Relaxed structures: GeSi7

Biaxial strain was applied to GeSi7 in the (001) plane. Positive strain is tensile. The atoms and the rest of the lattice relaxed, so that the only stress is the imposed one.

GeSi7 (P-43m), -1.2% biaxial strain in the (001) plane, relaxed in PBE (GPAW):
{"group": "P-42m", "cell": {"a": 5.442, "c": 5.557}, "sites": [["Ge", "1a", 0, 0, 0], ["Si", "1d", 0.5, 0.5, 0], ["Si", "2f", 0, 0.5, 0.5], ["Si", "4n", 0.2532, 0.2532, 0.2531]]}

GeSi7 (P-43m), -2.4% biaxial strain in the (001) plane, relaxed in PBE (GPAW):
{"group": "P-42m", "cell": {"a": 5.376, "c": 5.606}, "sites": [["Ge", "1a", 0, 0, 0], ["Si", "1d", 0.5, 0.5, 0], ["Si", "2f", 0, 0.5, 0.5], ["Si", "4n", 0.2532, 0.2532, 0.253]]}

GeSi7 (P-43m), -3.6% biaxial strain in the (001) plane, relaxed in PBE (GPAW):
{"group": "P-42m", "cell": {"a": 5.31, "c": 5.655}, "sites": [["Ge", "1a", 0, 0, 0], ["Si", "1d", 0.5, 0.5, 0], ["Si", "2f", 0, 0.5, 0.5], ["Si", "4n", 0.2533, 0.2533, 0.253]]}

GeSi7 (P-43m), -3.6% biaxial strain in the (001) plane, other dimensions held, relaxed in PBE (GPAW):
{"group": "P-42m", "cell": {"a": 5.31, "c": 5.508}, "sites": [["Ge", "1a", 0, 0, 0], ["Si", "1d", 0.5, 0.5, 0], ["Si", "2f", 0, 0.5, 0.5], ["Si", "4n", 0.2532, 0.2532, 0.253]]}
